Relaxed structures: Sc2Co2MnFeGe4

In Sc2Co2MnFeGe4, every Fe atom was replaced by Ni, Cu or Ru. Each began in the structure of Sc2Co2MnFeGe4, and the atoms and the lattice relaxed within its symmetry.

Sc2Co2MnFeGe4 (C222), spin-polarized, not the ground state, relaxed in LDA (VASP) (doubtful):
{"group": "C222", "cell": {"a": 5.392, "b": 9.865, "c": 5.386}, "sites": [["Co", "2b", 0, 0.5, 0], ["Co", "2d", 0, 0, 0.5], ["Fe", "2a", 0, 0, 0], ["Ge", "8l", 0.2462, 0.1264, 0.2459], ["Mn", "2c", 0, 0.5, 0.5], ["Sc", "4k", 0.25, 0.25, 0.7477]]}

Sc2Co2MnCuGe4 (C222), spin-polarized, relaxed in PBEsol (our DFT code):
{"group": "C222", "cell": {"a": 5.385, "b": 10.219, "c": 5.372}, "sites": [["Co", "2b", 0, 0.5, 0], ["Co", "2d", 0, 0, 0.5], ["Cu", "2a", 0, 0, 0], ["Ge", "8l", 0.2487, 0.3683, 0.2508], ["Mn", "2c", 0, 0.5, 0.5], ["Sc", "4k", 0.25, 0.25, 0.7444]]}

Sc2Co2MnRuGe4 (C222), spin-polarized, not the ground state, relaxed in PBEsol (our DFT code):
{"group": "C222", "cell": {"a": 5.501, "b": 10.046, "c": 5.486}, "sites": [["Co", "2b", 0, 0.5, 0], ["Co", "2d", 0, 0, 0.5], ["Ge", "8l", 0.2472, 0.371, 0.2531], ["Mn", "2c", 0, 0.5, 0.5], ["Ru", "2a", 0, 0, 0], ["Sc", "4k", 0.25, 0.25, 0.7514]]}

Sc2Co2MnRuGe4 (C222), spin-polarized, not the ground state, relaxed in LDA (VASP) (doubtful):
{"group": "C222", "cell": {"a": 5.515, "b": 9.775, "c": 5.513}, "sites": [["Co", "2b", 0, 0.5, 0], ["Co", "2d", 0, 0, 0.5], ["Ge", "8l", 0.2429, 0.3745, 0.257], ["Mn", "2c", 0, 0.5, 0.5], ["Ru", "2a", 0, 0, 0], ["Sc", "4k", 0.25, 0.25, 0.7531]]}
